Relaxed structures: MgIrZn

The outermost plane of Mg on both faces of a (110) film of MgIrZn was replaced by Al, Cd or In. The film has 12 atoms in its cell. They relaxed, at the in-plane lattice that an earlier step gave it.

A (110) film of MgIrZn, about 9 Å thick, relaxed in PBEsol:
12
Lattice="4.4363 0 0 -2.2182 4.4868 0 0 0 19.6563" pbc="T T F"
Zn 2.218 2.707 6.205
Mg 0 4.45 6.31
Ir 0 1.712 6.699
Ir 2.218 1.458 8.65
Mg 2.218 4.466 8.666
Zn 0 2.848 8.872
Zn 2.218 2.848 10.784
Ir 0 1.458 11.006
Mg 0 4.466 10.99
Ir 2.218 1.712 12.957
Mg 2.218 4.45 13.347
Zn 0 2.707 13.451

A (110) film of MgIrZn, about 9 Å thick, with Al for the outermost Mg, relaxed in PBEsol:
12
Lattice="4.4363 0 0 -2.2182 4.4868 0 0 0 20.2463" pbc="T T F"
Zn 2.218 2.932 6.681
Al 2.218 0.116 6.872
Ir 0 1.406 6.929
Ir 2.218 1.471 9.04
Zn 0 2.82 8.985
Mg 2.218 4.41 9.048
Ir 0 1.471 11.206
Mg 0 4.41 11.199
Zn 2.218 2.82 11.261
Ir 2.218 1.406 13.317
Al 0 0.116 13.375
Zn 0 2.932 13.565

A (110) film of MgIrZn, about 9 Å thick, with Cd for the outermost Mg, relaxed in PBEsol:
12
Lattice="4.4363 0 0 -2.2182 4.4868 0 0 0 20.2463" pbc="T T F"
Zn 2.218 2.791 6.609
Cd 0 4.41 6.562
Ir 0 1.592 6.96
Ir 2.218 1.514 8.994
Mg 2.218 4.478 9
Zn 0 2.856 9.091
Zn 2.218 2.856 11.155
Mg 0 4.478 11.246
Ir 0 1.514 11.252
Ir 2.218 1.592 13.287
Zn 0 2.791 13.638
Cd 2.218 4.41 13.684

A (110) film of MgIrZn, about 9 Å thick, with In for the outermost Mg, relaxed in PBEsol:
12
Lattice="4.4363 0 0 -2.2182 4.4868 0 0 0 20.2463" pbc="T T F"
Zn 2.218 2.79 6.535
In 0 4.446 6.583
Ir 0 1.637 6.938
Ir 2.218 1.472 8.992
Mg 2.218 4.459 8.977
Zn 0 2.836 9.112
Zn 2.218 2.836 11.134
Ir 0 1.472 11.255
Mg 0 4.459 11.269
Ir 2.218 1.637 13.308
Zn 0 2.79 13.711
In 2.218 4.446 13.663
